Computed properties of LaYAu8Ag4 (P4/mmm)

This crystal was derived from LaAu4Ag2 (I4/mmm) by replacing 50% of the La by Y in an ordered pattern.

The geometry is from r2SCAN (VASP, 450 eV cutoff) under symmetry constraints. Values from PBEsol (VASP) and the machine-learned potential PET-OMAD-S follow a separate relaxation.

Computing times, on virtual CPUs of a shared AMD EPYC server
Method | k-points | One run
r2SCAN (VASP) | 6×5×5 | not given
r2SCAN (GPAW) | 6×5×5 | 5.4 min on 8 CPUs
PBEsol (VASP) | 6×5×5 | not given
r2SCAN-L (VASP) | 6×5×5 | not given
PET-OMAD-S | n/a | under 1 s on 1 CPU
One run is the wall time to compute the 14-atom cell from scratch, at fixed geometry with those k-points, plus any analysis of its bands, orbitals and charges, which differs between methods.

The density of states is a broadened average over interpolated bands, and can be 20% or more from the value at the Fermi level itself.

The crystal is tetragonal, P4/mmm (No. 123), with a = 7.177 Å, c = 5.380 Å. Its sites are Ag 4i (0, 1/2, 0.250); Y 1a (0, 0, 0); La 1d (1/2, 1/2, 1/2); Au 4j (0.300, 0.300, 0), 4k (0.193, 0.193, 1/2).

Method | Formation energy (eV/atom) | Volume per atom (Å³) | Bulk modulus (GPa) | Density of states within 0.4 eV of E_F (states/eV per atom)
r2SCAN | −0.451 | 19.79 | n/a | 0.44
PBEsol | −0.402 | 19.09 | n/a | 0.48
PET-OMAD-S | −0.377 | 19.14 | 113 | n/a

It has no band gap in r2SCAN.

At 0 K, PET-OMAD-S finds it unstable, with imaginary vibration at the zone centre (down to 34i cm⁻¹).